Relaxed structures: NiAl3

In NiAl3, every Ni atom was replaced by Cu, Hf or Ta. Each began in the structure of NiAl3, and the atoms and the lattice relaxed within its symmetry.

NiAl3 (I4/mmm), relaxed in BLYP (VASP):
{"group": "I4/mmm", "cell": {"a": 3.884, "c": 7.85}, "sites": [["Al", "2b", 0, 0, 0.5], ["Al", "4d", 0, 0.5, 0.25], ["Ni", "2a", 0, 0, 0]]}

CuAl3 (I4/mmm), relaxed in BLYP (VASP):
{"group": "I4/mmm", "cell": {"a": 3.994, "c": 7.987}, "sites": [["Al", "2b", 0, 0, 0.5], ["Al", "4d", 0, 0.5, 0.25], ["Cu", "2a", 0, 0, 0]]}

HfAl3 (I4/mmm), relaxed in BLYP (VASP):
{"group": "I4/mmm", "cell": {"a": 3.986, "c": 9.049}, "sites": [["Al", "2b", 0, 0, 0.5], ["Al", "4d", 0, 0.5, 0.25], ["Hf", "2a", 0, 0, 0]]}

TaAl3 (I4/mmm), relaxed in BLYP (VASP):
{"group": "I4/mmm", "cell": {"a": 3.895, "c": 8.678}, "sites": [["Al", "2b", 0, 0, 0.5], ["Al", "4d", 0, 0.5, 0.25], ["Ta", "2a", 0, 0, 0]]}

TaAl3 (I4/mmm), held on the lattice of NiAl3, relaxed in PBE (GPAW):
{"group": "I4/mmm", "cell": {"a": 3.84, "c": 7.74}, "sites": [["Al", "2b", 0, 0, 0.5], ["Al", "4d", 0, 0.5, 0.25], ["Ta", "2a", 0, 0, 0]]}

TaAl3 (I4/mmm), held on the lattice of NiAl3, relaxed in BLYP (VASP):
{"group": "I4/mmm", "cell": {"a": 3.884, "c": 7.85}, "sites": [["Al", "2b", 0, 0, 0.5], ["Al", "4d", 0, 0.5, 0.25], ["Ta", "2a", 0, 0, 0]]}
